Relaxed structures: Ga8As5Sb3

One point defect at a time was put into Ga8As5Sb3: Sb-on-As antisite (site 1 of 4); Ga-on-Sb antisite (site 1 of 2). The perfect cell has 32 atoms. Its lattice was held, and the atoms relaxed.

A neutral Sb-on-As antisite (site 1 of 4) in Ga8As5Sb3 (P-4), 32-atom cell, relaxed in r2SCAN:
{"group": "I-4", "cell": {"a": 8.267, "c": 23.323}, "sites": [["As", "2a", 0, 0, 0], ["As", "2b", 0, 0, 0.5], ["As", "2d", 0, 0.5, 0.75], ["As", "4e", 0, 0, 0.2499], ["As", "8g", 0.2463, 0.7464, 0.6263], ["Ga", "8g", 0.0106, 0.7471, 0.6909], ["Ga", "8g", 0.0123, 0.2429, 0.9382], ["Ga", "8g", 0.0128, 0.7596, 0.1873], ["Ga", "8g", 0.0134, 0.2378, 0.4357], ["Sb", "2c", 0, 0.5, 0.25], ["Sb", "4f", 0, 0.5, 0.0025], ["Sb", "8g", 0.2478, 0.7481, 0.8742]]}

A neutral Sb-on-As antisite (site 1 of 4) in Ga8As5Sb3 (P-4), 32-atom cell, relaxed in PBEsol:
{"group": "I-4", "cell": {"a": 8.249, "c": 23.264}, "sites": [["As", "2a", 0, 0, 0], ["As", "2b", 0, 0, 0.5], ["As", "2d", 0, 0.5, 0.75], ["As", "4e", 0, 0, 0.2499], ["As", "8g", 0.2461, 0.7463, 0.6263], ["Ga", "8g", 0.0105, 0.7472, 0.6909], ["Ga", "8g", 0.0123, 0.243, 0.9383], ["Ga", "8g", 0.0129, 0.7597, 0.1873], ["Ga", "8g", 0.0136, 0.2376, 0.4357], ["Sb", "2c", 0, 0.5, 0.25], ["Sb", "4f", 0, 0.5, 0.0026], ["Sb", "8g", 0.2478, 0.7481, 0.8742]]}

A neutral Ga-on-Sb antisite (site 1 of 2) in Ga8As5Sb3 (P-4), 32-atom cell, relaxed in r2SCAN:
32
Lattice="5.8454 5.8454 0 5.8454 -5.8454 0 -5.8454 0 -11.6614" pbc="T T T"
Sb 2.902 -2.958 -11.628
Sb -2.902 -2.888 -11.628
As 0.005 -0.008 -11.645
As 5.84 0.008 -11.645
Ga 4.513 -1.484 -10.182
Ga 1.332 1.484 -10.182
Ga 1.361 -4.459 -10.096
Ga -1.361 -1.386 -10.096
As 0 -2.923 -8.681
Ga -2.923 0 -8.711
Sb 2.923 0 -8.702
As 0 2.923 -8.703
Ga -1.449 1.451 -7.292
Ga 1.449 4.394 -7.292
Ga 1.414 -1.549 -7.208
Ga 4.431 1.549 -7.208
As 2.939 -2.952 -5.858
As 2.907 2.952 -5.858
As 0.004 -0.001 -5.847
As 5.841 0.001 -5.847
Ga 4.302 -1.412 -4.459
Ga 1.543 1.412 -4.459
Ga 7.378 1.408 -4.459
Ga 4.313 4.438 -4.459
Sb 5.845 -2.923 -2.959
As 2.923 0 -2.966
As 8.768 0 -2.977
Sb 5.845 2.923 -2.954
Ga 4.365 -4.512 -1.481
Ga 1.469 -1.323 -1.471
Ga 7.326 -1.333 -1.481
Ga 4.377 1.323 -1.471

A neutral Ga-on-Sb antisite (site 1 of 2) in Ga8As5Sb3 (P-4), 32-atom cell, relaxed in PBEsol:
32
Lattice="5.8326 5.8326 0 5.8326 -5.8326 0 -5.8326 0 -11.6321" pbc="T T T"
Sb 2.891 -2.956 -11.594
Sb -2.891 -2.877 -11.594
As 0.008 -0.01 -11.615
As 5.824 0.01 -11.615
Ga 4.503 -1.483 -10.156
Ga 1.33 1.483 -10.156
Ga 1.354 -4.454 -10.066
Ga -1.354 -1.379 -10.066
As 0 -2.916 -8.659
Ga -2.916 0 -8.696
Sb 2.916 0 -8.681
As 0 2.916 -8.678
Ga -1.448 1.442 -7.28
Ga 1.448 4.39 -7.28
Ga 1.412 -1.547 -7.188
Ga 4.42 1.547 -7.188
As 2.935 -2.949 -5.846
As 0.005 0 -5.834
As 5.828 0 -5.834
As 2.897 2.949 -5.846
Ga 7.36 1.405 -4.45
Ga 4.305 4.428 -4.45
Ga 4.292 -1.409 -4.449
Ga 1.541 1.409 -4.449
Sb 5.833 -2.916 -2.951
As 2.916 0 -2.958
As 8.749 0 -2.971
Sb 5.833 2.916 -2.945
Ga 4.352 -4.501 -1.477
Ga 1.465 -1.318 -1.465
Ga 7.314 -1.331 -1.477
Ga 4.368 1.318 -1.465
